Cubic CsAsN2 from first principles

CsAsN2 was modelled from CsVN2 (Fd-3m) by replacing V by As.

Method
We optimised the atoms and lattice with plane-wave HSE06 in our DFT code, keeping the symmetry. For comparison we relaxed it with r2SCAN (our DFT code), the machine-learned potential PET-OMat-S and LAK (VASP).

Computing times, on virtual CPUs of a shared Intel Xeon server
Method | k-points | One run
HSE06 (our DFT code) | 5×5×5 | 53 s on 2 CPUs
r2SCAN (our DFT code) | 5×5×5 | 26 s on 1 CPU
LAK (VASP) | 5×5×5 | not given
TASK (VASP) | 5×5×5 | not given
N12-SX (VASP) | 3×3×3 | not given
PET-OMat-S | n/a | under 1 s on 1 CPU
One run is the wall time to compute the 8-atom cell from scratch, at fixed geometry with those k-points, plus any analysis of its bands, orbitals and charges, which differs between methods. Semilocal runs correct the energies, forces and stresses of N12-SX (VASP) for a coarse k-mesh, and a single run's time leaves them out.

A machine-learned potential finds that this structure, once disturbed, distorts and gains at least 53 meV per atom.

Structure
The crystal is cubic (Fd-3m). Its primitive cell in extended XYZ format, in Å:
8
Lattice="0 4.0465 4.0465 4.0465 0 4.0465 4.0465 4.0465 0" pbc="T T T"
N 1.012 1.012 1.012
N 1.012 3.035 3.035
N 3.035 3.035 1.012
N 3.035 1.012 3.035
As 0 0 0
As 2.023 2.023 2.023
Cs 6.07 6.07 6.07
Cs 4.046 4.046 4.046

Properties
Property | HSE06 | r2SCAN | PET-OMat-S | LAK
Band gap (eV) | 1.51 | 0.34 | n/a | 0.34
Formation energy (eV/atom) | 0.329 | 0.197 | 0.309 | 0.177
Volume per atom (Å³) | 16.56 | 16.73 | 17.89 | 17.13
Bulk modulus (GPa) | n/a | n/a | 87 | n/a
Harmonic-mean electron mass (m_e) | n/a | 0.184 | n/a | 0.176
Shear modulus (GPa) | n/a | n/a | 59 | n/a
Debye temperature from elasticity (K) | n/a | n/a | 413 | n/a
Highest TO phonon at Γ (cm⁻¹) | 1147 | 1107 | 994 | n/a

LDA in the program VASP disagrees on the bulk modulus, giving 129 GPa. PBEsol in our DFT code disagrees on the bulk modulus, giving 113 GPa.

Stability
At 0 K, HSE06 finds it unstable, with imaginary vibration at the zone centre (down to 193i cm⁻¹). In HSE06 it is unstable against its elements.